Relaxed structures: Mg4ZnO5

In Mg4ZnO5, every Mg atom was replaced by Ca or Cd. Each began in the structure of Mg4ZnO5, and the atoms and the lattice relaxed within its symmetry.

Mg4ZnO5 (I4/mmm), relaxed in PBE (Quantum ESPRESSO):
{"group": "I4/mmm", "cell": {"a": 3.018, "c": 21.323}, "sites": [["Mg", "4e", 0, 0, 0.0999], ["Mg", "4e", 0, 0, 0.2995], ["O", "2a", 0, 0, 0], ["O", "4e", 0, 0, 0.2002], ["O", "4e", 0, 0, 0.3987], ["Zn", "2b", 0, 0, 0.5]]}

Mg4ZnO5 (I4/mmm), relaxed in LDA (CP2K):
{"group": "I4/mmm", "cell": {"a": 2.973, "c": 21.029}, "sites": [["Mg", "4e", 0, 0, 0.0994], ["Mg", "4e", 0, 0, 0.2999], ["O", "2a", 0, 0, 0], ["O", "4e", 0, 0, 0.2], ["O", "4e", 0, 0, 0.3992], ["Zn", "2b", 0, 0, 0.5]]}

Ca4ZnO5 (I4/mmm), unstable to distortion according to a learned potential, relaxed in PBE (Quantum ESPRESSO):
{"group": "I4/mmm", "cell": {"a": 3.375, "c": 23.42}, "sites": [["Ca", "4e", 0, 0, 0.0939], ["Ca", "4e", 0, 0, 0.3018], ["O", "2a", 0, 0, 0], ["O", "4e", 0, 0, 0.1989], ["O", "4e", 0, 0, 0.4072], ["Zn", "2b", 0, 0, 0.5]]}

Ca4ZnO5 (I4/mmm), unstable to distortion according to a learned potential, relaxed in LDA (CP2K):
{"group": "I4/mmm", "cell": {"a": 3.305, "c": 22.942}, "sites": [["Ca", "4e", 0, 0, 0.0942], ["Ca", "4e", 0, 0, 0.302], ["O", "2a", 0, 0, 0], ["O", "4e", 0, 0, 0.1988], ["O", "4e", 0, 0, 0.4072], ["Zn", "2b", 0, 0, 0.5]]}

Cd4ZnO5 (I4/mmm), unstable to distortion according to a learned potential, relaxed in PBE (Quantum ESPRESSO):
{"group": "I4/mmm", "cell": {"a": 3.334, "c": 23.273}, "sites": [["Cd", "4e", 0, 0, 0.0961], ["Cd", "4e", 0, 0, 0.3023], ["O", "2a", 0, 0, 0], ["O", "4e", 0, 0, 0.1989], ["O", "4e", 0, 0, 0.4081], ["Zn", "2b", 0, 0, 0.5]]}

Cd4ZnO5 (I4/mmm), unstable to distortion according to a learned potential, relaxed in LDA (CP2K):
{"group": "I4/mmm", "cell": {"a": 3.264, "c": 22.823}, "sites": [["Cd", "4e", 0, 0, 0.0963], ["Cd", "4e", 0, 0, 0.3024], ["O", "2a", 0, 0, 0], ["O", "4e", 0, 0, 0.1991], ["O", "4e", 0, 0, 0.4084], ["Zn", "2b", 0, 0, 0.5]]}
